Relaxed structures: ScHf2TaC4

One point defect at a time was put into ScHf2TaC4: Hf vacancy (site 1 of 2); Sc-on-Ta antisite. The perfect cell has 32 atoms. Its lattice was held, and the atoms relaxed.

A neutral Hf vacancy (site 1 of 2) in ScHf2TaC4 (P2/m), 32-atom cell, relaxed in r2SCAN (VASP):
{"group": "C2/m", "cell": {"a": 11.201, "b": 12.972, "c": 6.501, "beta": 125.22}, "sites": [["C", "4i", 0.2297, 0.5, 0.724], ["C", "4i", 0.2433, 0, 0.7397], ["C", "8j", 0.0009, 0.3755, 0.2542], ["C", "8j", 0.0023, 0.1309, 0.2725], ["C", "8j", 0.248, 0.2522, 0.744], ["Hf", "2b", 0, 0.5, 0], ["Hf", "4g", 0, 0.2481, 0], ["Hf", "8j", 0.2459, 0.124, 0.4941], ["Sc", "8j", 0.2458, 0.1235, 0.9986], ["Ta", "2c", 0, 0, 0.5], ["Ta", "2d", 0, 0.5, 0.5], ["Ta", "4h", 0, 0.2501, 0.5]]}

A neutral Hf vacancy (site 1 of 2) in ScHf2TaC4 (P2/m), 32-atom cell, relaxed in PBEsol (Quantum ESPRESSO):
{"group": "C2/m", "cell": {"a": 11.123, "b": 12.883, "c": 6.453, "beta": 125.21}, "sites": [["C", "4i", 0.2311, 0.5, 0.7269], ["C", "4i", 0.2437, 0, 0.7415], ["C", "8j", 0.0004, 0.3752, 0.2546], ["C", "8j", 0.0016, 0.1298, 0.2703], ["C", "8j", 0.2475, 0.252, 0.7448], ["Hf", "2b", 0, 0.5, 0], ["Hf", "4g", 0, 0.2482, 0], ["Hf", "8j", 0.2461, 0.124, 0.4944], ["Sc", "8j", 0.2461, 0.1235, 0.9985], ["Ta", "2c", 0, 0, 0.5], ["Ta", "2d", 0, 0.5, 0.5], ["Ta", "4h", 0, 0.2507, 0.5]]}

A neutral Sc-on-Ta antisite in ScHf2TaC4 (P2/m), 32-atom cell, relaxed in r2SCAN (VASP):
{"group": "C2/m", "cell": {"a": 11.201, "b": 12.972, "c": 6.501, "beta": 125.22}, "sites": [["C", "4i", 0.2454, 0, 0.742], ["C", "4i", 0.2458, 0, 0.2517], ["C", "8j", 0.001, 0.1248, 0.2595], ["C", "8j", 0.0018, 0.3709, 0.2522], ["C", "8j", 0.2449, 0.2507, 0.741], ["Hf", "2a", 0, 0, 0], ["Hf", "2b", 0, 0.5, 0], ["Hf", "4g", 0, 0.2491, 0], ["Hf", "8j", 0.2494, 0.3753, 0.5002], ["Sc", "2d", 0, 0.5, 0.5], ["Sc", "8j", 0.2497, 0.3751, 0.9994], ["Ta", "2c", 0, 0, 0.5], ["Ta", "4h", 0, 0.2502, 0.5]]}

A neutral Sc-on-Ta antisite in ScHf2TaC4 (P2/m), 32-atom cell, relaxed in PBEsol (Quantum ESPRESSO):
{"group": "C2/m", "cell": {"a": 11.123, "b": 12.883, "c": 6.453, "beta": 125.21}, "sites": [["C", "4i", 0.2453, 0, 0.7432], ["C", "4i", 0.2469, 0, 0.2512], ["C", "8j", 0.0004, 0.1248, 0.2588], ["C", "8j", 0.0011, 0.3714, 0.2528], ["C", "8j", 0.2452, 0.2504, 0.7425], ["Hf", "2a", 0, 0, 0], ["Hf", "2b", 0, 0.5, 0], ["Hf", "4g", 0, 0.2489, 0], ["Hf", "8j", 0.2494, 0.3752, 0.4999], ["Sc", "2d", 0, 0.5, 0.5], ["Sc", "8j", 0.2498, 0.375, 0.9997], ["Ta", "2c", 0, 0, 0.5], ["Ta", "4h", 0, 0.2503, 0.5]]}
